Au3AgSn2 (Cmcm)

The starting structure is a calculated one from the Alexandria database (agm003416275).

We optimised the atoms and lattice with plane-wave r2SCAN in our DFT code, keeping the symmetry. For comparison we relaxed it with PBEsol (our DFT code) and the machine-learned potential PET-MAD-S 1.6.

Computing times, on virtual CPUs of a shared AMD EPYC server
Method | k-points | One run
r2SCAN (our DFT code) | 5×5×6 | 1.7 min on 1 CPU
r2SCAN (VASP) | 5×5×6 | not given
PBEsol (our DFT code) | 5×5×6 | 52 s on 1 CPU
r2SCAN+SOC (our DFT code) | 5×5×6 | 78 s on 4 CPUs
HSE06 (our DFT code) | 5×5×6 | 46 s on 12 CPUs
HSE12s (our DFT code) | 5×5×6 | 93 s on 12 CPUs
PET-MAD-S 1.6 | n/a | under 1 s on 1 CPU
One run is the wall time to compute the 12-atom cell from scratch, at fixed geometry with those k-points, plus any analysis of its bands, orbitals and charges, which differs between methods.

The density of states is a broadened average over interpolated bands, and can be 20% or more from the value at the Fermi level itself.

Method | Formation energy (eV/atom) | Volume per atom (Å³) | Density of states within 0.4 eV of E_F (states/eV per atom) | Highest phonon at Γ (cm⁻¹)
r2SCAN | −0.060 | 21.97 | 0.36 | n/a
PBEsol | −0.085 | 21.40 | 0.37 | 174
PET-MAD-S 1.6 | −0.034 | 22.05 | n/a | 172

It has no band gap in r2SCAN. It has none in HSE06 or HSE12s either.

At 0 K, PET-MAD-S 1.6 finds almost no stiffness against one strain.

The crystal is orthorhombic (Cmcm). Its primitive cell in extended XYZ format, in Å:
12
Lattice="6.127 -3.7668 0 6.127 3.7668 0 0 0 5.7127" pbc="T T T"
Ag 6.127 -1.287 1.428
Ag 6.127 1.287 4.284
Sn 8.136 2.411 1.428
Sn 4.118 -2.411 4.284
Sn 8.136 -2.411 4.284
Sn 4.118 2.411 1.428
Au 0 0 0
Au 0 0 2.856
Au 4.058 0 0
Au 8.196 0 0
Au 8.196 0 2.856
Au 4.058 0 2.856